Relaxed structures: Zr3TiWSi3

In Zr3TiWSi3, one Ti atom in 4 was replaced by Sc, Nb or Hf. All runs used one cell of 32 atoms, in which the atoms and the lattice relaxed.

Zr3TiWSi3 (P-6c2), relaxed in r2SCAN+SOC:
{"group": "P-6c2", "cell": {"a": 7.754, "c": 5.284}, "sites": [["Si", "6k", 0.0648, 0.3335, 0.75], ["Ti", "2a", 0, 0, 0], ["W", "2c", "1/3", "2/3", 0], ["Zr", "6k", 0.4145, 0.0803, 0.25]]}

Zr3TiWSi3 (P-6c2), relaxed in HSE06:
{"group": "P-6c2", "cell": {"a": 7.735, "c": 5.266}, "sites": [["Si", "6k", 0.0643, 0.3332, 0.75], ["Ti", "2a", 0, 0, 0], ["W", "2c", "1/3", "2/3", 0], ["Zr", "6k", 0.4144, 0.0803, 0.25]]}

Sc substituting for Ti in Zr3TiWSi3 (P-6c2), 1 in 4, relaxed in r2SCAN:
{"group": "P312", "cell": {"a": 7.773, "c": 10.622}, "sites": [["Sc", "1c", "1/3", "2/3", 0], ["Si", "6l", 0.0616, 0.3293, 0.8705], ["Si", "6l", 0.0642, 0.3325, 0.3753], ["Ti", "1d", "1/3", "2/3", 0.5], ["Ti", "2h", "1/3", "2/3", 0.2557], ["W", "1a", 0, 0, 0], ["W", "1b", 0, 0, 0.5], ["W", "2g", 0, 0, 0.2507], ["Zr", "6l", 0.4136, 0.0811, 0.1256], ["Zr", "6l", 0.4137, 0.0814, 0.6243]]}

Sc substituting for Ti in Zr3TiWSi3 (P-6c2), 1 in 4, relaxed in PBEsol:
{"group": "P312", "cell": {"a": 7.718, "c": 10.542}, "sites": [["Sc", "1c", "1/3", "2/3", 0], ["Si", "6l", 0.0627, 0.3295, 0.8707], ["Si", "6l", 0.0652, 0.3328, 0.3754], ["Ti", "1d", "1/3", "2/3", 0.5], ["Ti", "2h", "1/3", "2/3", 0.2552], ["W", "1a", 0, 0, 0], ["W", "1b", 0, 0, 0.5], ["W", "2g", 0, 0, 0.2507], ["Zr", "6l", 0.4149, 0.0824, 0.1255], ["Zr", "6l", 0.415, 0.0827, 0.6243]]}

Sc substituting for Ti in Zr3TiWSi3 (P-6c2), 1 in 4, relaxed in HSE06:
{"group": "P312", "cell": {"a": 7.752, "c": 10.592}, "sites": [["Sc", "1c", "1/3", "2/3", 0], ["Si", "6l", 0.0613, 0.3297, 0.8706], ["Si", "6l", 0.0639, 0.3328, 0.3753], ["Ti", "1d", "1/3", "2/3", 0.5], ["Ti", "2h", "1/3", "2/3", 0.2565], ["W", "1a", 0, 0, 0], ["W", "1b", 0, 0, 0.5], ["W", "2g", 0, 0, 0.2506], ["Zr", "6l", 0.4134, 0.0808, 0.1257], ["Zr", "6l", 0.4137, 0.0811, 0.6244]]}

Nb substituting for Ti in Zr3TiWSi3 (P-6c2), 1 in 4, relaxed in r2SCAN:
{"group": "P312", "cell": {"a": 7.763, "c": 10.575}, "sites": [["Nb", "1c", "1/3", "2/3", 0], ["Si", "6l", 0.0633, 0.3316, 0.8747], ["Si", "6l", 0.0646, 0.3331, 0.3747], ["Ti", "1d", "1/3", "2/3", 0.5], ["Ti", "2h", "1/3", "2/3", 0.2506], ["W", "1a", 0, 0, 0], ["W", "1b", 0, 0, 0.5], ["W", "2g", 0, 0, 0.25], ["Zr", "6l", 0.4136, 0.0809, 0.1248], ["Zr", "6l", 0.4137, 0.0815, 0.6246]]}

Nb substituting for Ti in Zr3TiWSi3 (P-6c2), 1 in 4, relaxed in PBEsol:
{"group": "P312", "cell": {"a": 7.709, "c": 10.5}, "sites": [["Nb", "1c", "1/3", "2/3", 0], ["Si", "6l", 0.0643, 0.3319, 0.8745], ["Si", "6l", 0.0657, 0.3334, 0.3748], ["Ti", "1d", "1/3", "2/3", 0.5], ["Ti", "2h", "1/3", "2/3", 0.2507], ["W", "1a", 0, 0, 0], ["W", "1b", 0, 0, 0.5], ["W", "2g", 0, 0, 0.2501], ["Zr", "6l", 0.4149, 0.0822, 0.1248], ["Zr", "6l", 0.4151, 0.0828, 0.6246]]}

Nb substituting for Ti in Zr3TiWSi3 (P-6c2), 1 in 4, relaxed in HSE06:
{"group": "P312", "cell": {"a": 7.742, "c": 10.543}, "sites": [["Nb", "1c", "1/3", "2/3", 0], ["Si", "6l", 0.0629, 0.3322, 0.8749], ["Si", "6l", 0.0642, 0.3335, 0.3746], ["Ti", "1d", "1/3", "2/3", 0.5], ["Ti", "2h", "1/3", "2/3", 0.251], ["W", "1a", 0, 0, 0], ["W", "1b", 0, 0, 0.5], ["W", "2g", 0, 0, 0.2499], ["Zr", "6l", 0.4131, 0.0804, 0.1248], ["Zr", "6l", 0.4135, 0.0811, 0.6245]]}

Hf substituting for Ti in Zr3TiWSi3 (P-6c2), 1 in 4, relaxed in r2SCAN:
{"group": "P312", "cell": {"a": 7.775, "c": 10.611}, "sites": [["Hf", "1c", "1/3", "2/3", 0], ["Si", "6l", 0.062, 0.3297, 0.8715], ["Si", "6l", 0.0643, 0.3325, 0.3751], ["Ti", "1d", "1/3", "2/3", 0.5], ["Ti", "2h", "1/3", "2/3", 0.2548], ["W", "1a", 0, 0, 0], ["W", "1b", 0, 0, 0.5], ["W", "2g", 0, 0, 0.2504], ["Zr", "6l", 0.4137, 0.081, 0.125], ["Zr", "6l", 0.4138, 0.0815, 0.6243]]}

Hf substituting for Ti in Zr3TiWSi3 (P-6c2), 1 in 4, relaxed in PBEsol:
{"group": "P312", "cell": {"a": 7.72, "c": 10.536}, "sites": [["Hf", "1c", "1/3", "2/3", 0], ["Si", "6l", 0.0628, 0.3297, 0.8713], ["Si", "6l", 0.0653, 0.3328, 0.3751], ["Ti", "1d", "1/3", "2/3", 0.5], ["Ti", "2h", "1/3", "2/3", 0.2547], ["W", "1a", 0, 0, 0], ["W", "1b", 0, 0, 0.5], ["W", "2g", 0, 0, 0.2505], ["Zr", "6l", 0.4149, 0.0822, 0.1249], ["Zr", "6l", 0.415, 0.0828, 0.6243]]}

Hf substituting for Ti in Zr3TiWSi3 (P-6c2), 1 in 4, relaxed in r2SCAN+SOC:
{"group": "P312", "cell": {"a": 7.774, "c": 10.612}, "sites": [["Hf", "1c", "1/3", "2/3", 0], ["Si", "6l", 0.0619, 0.3297, 0.8717], ["Si", "6l", 0.0641, 0.3325, 0.3751], ["Ti", "1d", "1/3", "2/3", 0.5], ["Ti", "2h", "1/3", "2/3", 0.2547], ["W", "1a", 0, 0, 0], ["W", "1b", 0, 0, 0.5], ["W", "2g", 0, 0, 0.2504], ["Zr", "6l", 0.4136, 0.0808, 0.125], ["Zr", "6l", 0.4137, 0.0812, 0.6244]]}

Hf substituting for Ti in Zr3TiWSi3 (P-6c2), 1 in 4, relaxed in HSE06:
{"group": "P312", "cell": {"a": 7.757, "c": 10.579}, "sites": [["Hf", "1c", "1/3", "2/3", 0], ["Si", "6l", 0.0615, 0.3298, 0.8715], ["Si", "6l", 0.0639, 0.3327, 0.3751], ["Ti", "1d", "1/3", "2/3", 0.5], ["Ti", "2h", "1/3", "2/3", 0.2554], ["W", "1a", 0, 0, 0], ["W", "1b", 0, 0, 0.5], ["W", "2g", 0, 0, 0.2504], ["Zr", "6l", 0.4136, 0.0808, 0.1251], ["Zr", "6l", 0.4138, 0.0812, 0.6244]]}
